Relaxed structures: V2MoO8

Hydrostatic pressure was applied to V2MoO8. The atoms and the lattice relaxed at each pressure.

V2MoO8 (C2/m), unstable to distortion according to a learned potential, relaxed in HSE06:
{"group": "C2/m", "cell": {"a": 19.077, "b": 3.692, "c": 3.851, "beta": 90.11}, "sites": [["Mo", "2a", 0, 0, 0], ["O", "2b", 0, 0.5, 0], ["O", "2c", 0, 0, 0.5], ["O", "4i", 0.0986, 0, 0.0032], ["O", "4i", 0.1884, 0, 0.497], ["O", "4i", 0.209, 0.5, 0.0067], ["V", "4i", 0.1894, 0, 0.0913]]}

V2MoO8 (C2/m), at 2 GPa, relaxed in r2SCAN:
{"group": "C2/m", "cell": {"a": 19.124, "b": 3.699, "c": 3.836, "beta": 90.21}, "sites": [["Mo", "2a", 0, 0, 0], ["O", "2b", 0, 0.5, 0], ["O", "2c", 0, 0, 0.5], ["O", "4i", 0.0988, 0, 0.0046], ["O", "4i", 0.1891, 0, 0.5053], ["O", "4i", 0.2085, 0.5, 0.0064], ["V", "4i", 0.1897, 0, 0.0914]]}

V2MoO8 (C2/m), at 2 GPa, relaxed in PBEsol:
{"group": "C2/m", "cell": {"a": 19.112, "b": 3.697, "c": 3.822, "beta": 90.26}, "sites": [["Mo", "2a", 0, 0, 0], ["O", "2b", 0, 0.5, 0], ["O", "2c", 0, 0, 0.5], ["O", "4i", 0.0989, 0, 0.0056], ["O", "4i", 0.1891, 0, 0.5081], ["O", "4i", 0.2085, 0.5, 0.0073], ["V", "4i", 0.1899, 0, 0.0901]]}

V2MoO8 (C2/m), at 2 GPa, relaxed in HSE06:
{"group": "C2/m", "cell": {"a": 19.015, "b": 3.682, "c": 3.831, "beta": 90.11}, "sites": [["Mo", "2a", 0, 0, 0], ["O", "2b", 0, 0.5, 0], ["O", "2c", 0, 0, 0.5], ["O", "4i", 0.0987, 0, 0.0033], ["O", "4i", 0.1886, 0, 0.4998], ["O", "4i", 0.2088, 0.5, 0.0065], ["V", "4i", 0.1895, 0, 0.0917]]}

V2MoO8 (C2/m), at 4 GPa, relaxed in r2SCAN:
{"group": "C2/m", "cell": {"a": 19.06, "b": 3.689, "c": 3.818, "beta": 90.21}, "sites": [["Mo", "2a", 0, 0, 0], ["O", "2b", 0, 0.5, 0], ["O", "2c", 0, 0, 0.5], ["O", "4i", 0.0989, 0, 0.0047], ["O", "4i", 0.1892, 0, 0.5078], ["O", "4i", 0.2083, 0.5, 0.0063], ["V", "4i", 0.1898, 0, 0.0919]]}

V2MoO8 (C2/m), at 4 GPa, relaxed in PBEsol:
{"group": "C2/m", "cell": {"a": 19.044, "b": 3.687, "c": 3.804, "beta": 90.26}, "sites": [["Mo", "2a", 0, 0, 0], ["O", "2b", 0, 0.5, 0], ["O", "2c", 0, 0, 0.5], ["O", "4i", 0.099, 0, 0.0058], ["O", "4i", 0.1893, 0, 0.5107], ["O", "4i", 0.2082, 0.5, 0.0072], ["V", "4i", 0.19, 0, 0.0906]]}

V2MoO8 (C2/m), at 4 GPa, relaxed in HSE06:
{"group": "C2/m", "cell": {"a": 18.954, "b": 3.672, "c": 3.812, "beta": 90.11}, "sites": [["Mo", "2a", 0, 0, 0], ["O", "2b", 0, 0.5, 0], ["O", "2c", 0, 0, 0.5], ["O", "4i", 0.0988, 0, 0.0034], ["O", "4i", 0.1887, 0, 0.5024], ["O", "4i", 0.2085, 0.5, 0.0064], ["V", "4i", 0.1896, 0, 0.0923]]}

V2MoO8 (C2/m), at 6 GPa, relaxed in r2SCAN:
{"group": "C2/m", "cell": {"a": 18.997, "b": 3.679, "c": 3.801, "beta": 90.21}, "sites": [["Mo", "2a", 0, 0, 0], ["O", "2b", 0, 0.5, 0], ["O", "2c", 0, 0, 0.5], ["O", "4i", 0.099, 0, 0.0047], ["O", "4i", 0.1894, 0, 0.5102], ["O", "4i", 0.208, 0.5, 0.0063], ["V", "4i", 0.1899, 0, 0.0924]]}

V2MoO8 (C2/m), at 6 GPa, relaxed in PBEsol:
{"group": "C2/m", "cell": {"a": 18.978, "b": 3.677, "c": 3.787, "beta": 90.26}, "sites": [["Mo", "2a", 0, 0, 0], ["O", "2b", 0, 0.5, 0], ["O", "2c", 0, 0, 0.5], ["O", "4i", 0.0991, 0, 0.0059], ["O", "4i", 0.1894, 0, 0.5132], ["O", "4i", 0.208, 0.5, 0.0072], ["V", "4i", 0.1901, 0, 0.0912]]}

V2MoO8 (C2/m), at 6 GPa, relaxed in HSE06:
{"group": "C2/m", "cell": {"a": 18.895, "b": 3.662, "c": 3.795, "beta": 90.12}, "sites": [["Mo", "2a", 0, 0, 0], ["O", "2b", 0, 0.5, 0], ["O", "2c", 0, 0, 0.5], ["O", "4i", 0.0988, 0, 0.0035], ["O", "4i", 0.1889, 0, 0.5049], ["O", "4i", 0.2083, 0.5, 0.0064], ["V", "4i", 0.1897, 0, 0.0928]]}

V2MoO8 (C2/m), at 8 GPa, relaxed in r2SCAN:
{"group": "C2/m", "cell": {"a": 18.935, "b": 3.67, "c": 3.786, "beta": 90.21}, "sites": [["Mo", "2a", 0, 0, 0], ["O", "2b", 0, 0.5, 0], ["O", "2c", 0, 0, 0.5], ["O", "4i", 0.0991, 0, 0.0048], ["O", "4i", 0.1895, 0, 0.5124], ["O", "4i", 0.2078, 0.5, 0.0062], ["V", "4i", 0.19, 0, 0.093]]}

V2MoO8 (C2/m), at 8 GPa, relaxed in PBEsol:
{"group": "C2/m", "cell": {"a": 18.913, "b": 3.668, "c": 3.772, "beta": 90.26}, "sites": [["Mo", "2a", 0, 0, 0], ["O", "2b", 0, 0.5, 0], ["O", "2c", 0, 0, 0.5], ["O", "4i", 0.0992, 0, 0.006], ["O", "4i", 0.1896, 0, 0.5156], ["O", "4i", 0.2077, 0.5, 0.0071], ["V", "4i", 0.1902, 0, 0.0919]]}

V2MoO8 (C2/m), at 8 GPa, relaxed in HSE06:
{"group": "C2/m", "cell": {"a": 18.837, "b": 3.653, "c": 3.779, "beta": 90.12}, "sites": [["Mo", "2a", 0, 0, 0], ["O", "2b", 0, 0.5, 0], ["O", "2c", 0, 0, 0.5], ["O", "4i", 0.0989, 0, 0.0037], ["O", "4i", 0.189, 0, 0.5072], ["O", "4i", 0.2081, 0.5, 0.0063], ["V", "4i", 0.1898, 0, 0.0934]]}
